Relaxed structures: ZrTi3N4

Films of ZrTi3N4 with (110) faces were cut to different thicknesses. Each has the bulk's composition, and bare surfaces. Indices refer to the conventional cell of the ordered crystal (P4/mmm). On the cubic axes of the simpler crystal in which Ti and Zr aren't told apart, (110) is of the type {100}. The in-plane lattice was held at the bulk's, and all atoms relaxed.

The (110) surface of ZrTi3N4 (P4/mmm), 4.3 Å film, relaxed in PBEsol (Quantum ESPRESSO):
16
Lattice="8.5956 0 0 0 4.3203 0 0 0 15.1615" pbc="T T F"
Zr 0 0 6.499
N 2.223 0 6.468
N 6.373 0 6.468
N 0 2.16 6.486
N 4.298 2.16 6.494
Ti 4.298 0 6.627
Ti 2.233 2.16 6.64
Ti 6.363 2.16 6.64
Ti 2.233 0 8.522
Ti 6.363 0 8.522
Ti 4.298 2.16 8.535
N 0 0 8.675
N 4.298 0 8.667
Zr 0 2.16 8.663
N 2.223 2.16 8.693
N 6.373 2.16 8.693

The (110) surface of ZrTi3N4 (P4/mmm), 6.5 Å film, relaxed in PBEsol (Quantum ESPRESSO):
24
Lattice="8.5956 0 0 0 4.3203 0 0 0 17.323" pbc="T T F"
N 0 2.16 6.359
Zr 0 0 6.512
N 2.23 0 6.469
N 6.366 0 6.469
N 4.298 2.16 6.501
Ti 4.298 0 6.708
Ti 2.275 2.16 6.678
Ti 6.321 2.16 6.678
N 0 0 8.661
Ti 2.144 0 8.661
N 4.298 0 8.661
Ti 6.452 0 8.661
Zr 0 2.16 8.661
N 2.224 2.16 8.661
Ti 4.298 2.16 8.661
N 6.372 2.16 8.661
Ti 4.298 0 10.615
Ti 2.275 2.16 10.645
Ti 6.321 2.16 10.645
Zr 0 0 10.81
N 4.298 2.16 10.822
N 2.23 0 10.854
N 6.366 0 10.854
N 0 2.16 10.964

The (110) surface of ZrTi3N4 (P4/mmm), 8.6 Å film, relaxed in PBEsol (Quantum ESPRESSO):
32
Lattice="8.5956 0 0 0 4.3203 0 0 0 19.4844" pbc="T T F"
N 0 2.16 6.368
Zr 0 0 6.473
N 2.228 0 6.521
N 6.367 0 6.521
N 4.298 2.16 6.551
Ti 4.298 0 6.735
Ti 2.274 2.16 6.701
Ti 6.321 2.16 6.701
N 0 0 8.555
N 2.219 2.16 8.647
N 6.377 2.16 8.647
Ti 2.183 0 8.747
N 4.298 0 8.662
Ti 6.412 0 8.747
Zr 0 2.16 8.676
Ti 4.298 2.16 8.745
Ti 4.298 0 10.739
Ti 2.183 2.16 10.737
Ti 6.412 2.16 10.737
Zr 0 0 10.808
N 2.219 0 10.837
N 6.377 0 10.837
N 4.298 2.16 10.822
N 0 2.16 10.93
Ti 4.298 2.16 12.75
Ti 2.274 0 12.784
Ti 6.321 0 12.784
N 4.298 0 12.933
Zr 0 2.16 13.011
N 2.228 2.16 12.963
N 6.367 2.16 12.963
N 0 0 13.117

The (110) surface of ZrTi3N4 (P4/mmm), 10.8 Å film, relaxed in PBEsol (Quantum ESPRESSO):
40
Lattice="8.5956 0 0 0 4.3203 0 0 0 21.6459" pbc="T T F"
N 0 2.16 6.34
Zr 0 0 6.461
N 2.235 0 6.497
N 6.36 0 6.497
N 4.298 2.16 6.548
Ti 4.298 0 6.735
Ti 2.279 2.16 6.686
Ti 6.316 2.16 6.686
N 0 0 8.588
Zr 0 2.16 8.628
Ti 2.181 0 8.68
N 4.298 0 8.719
Ti 6.415 0 8.68
N 2.219 2.16 8.696
Ti 4.298 2.16 8.705
N 6.376 2.16 8.696
Zr 0 0 10.823
N 2.214 0 10.823
Ti 4.298 0 10.823
N 6.382 0 10.823
N 0 2.16 10.823
Ti 2.258 2.16 10.823
N 4.298 2.16 10.823
Ti 6.337 2.16 10.823
N 4.298 0 12.927
N 2.219 2.16 12.95
Ti 4.298 2.16 12.941
N 6.376 2.16 12.95
Ti 2.181 0 12.966
Ti 6.415 0 12.966
Zr 0 2.16 13.018
N 0 0 13.057
Ti 4.298 0 14.911
Ti 2.279 2.16 14.96
Ti 6.316 2.16 14.96
N 2.235 0 15.149
N 6.36 0 15.149
N 4.298 2.16 15.098
Zr 0 0 15.184
N 0 2.16 15.306
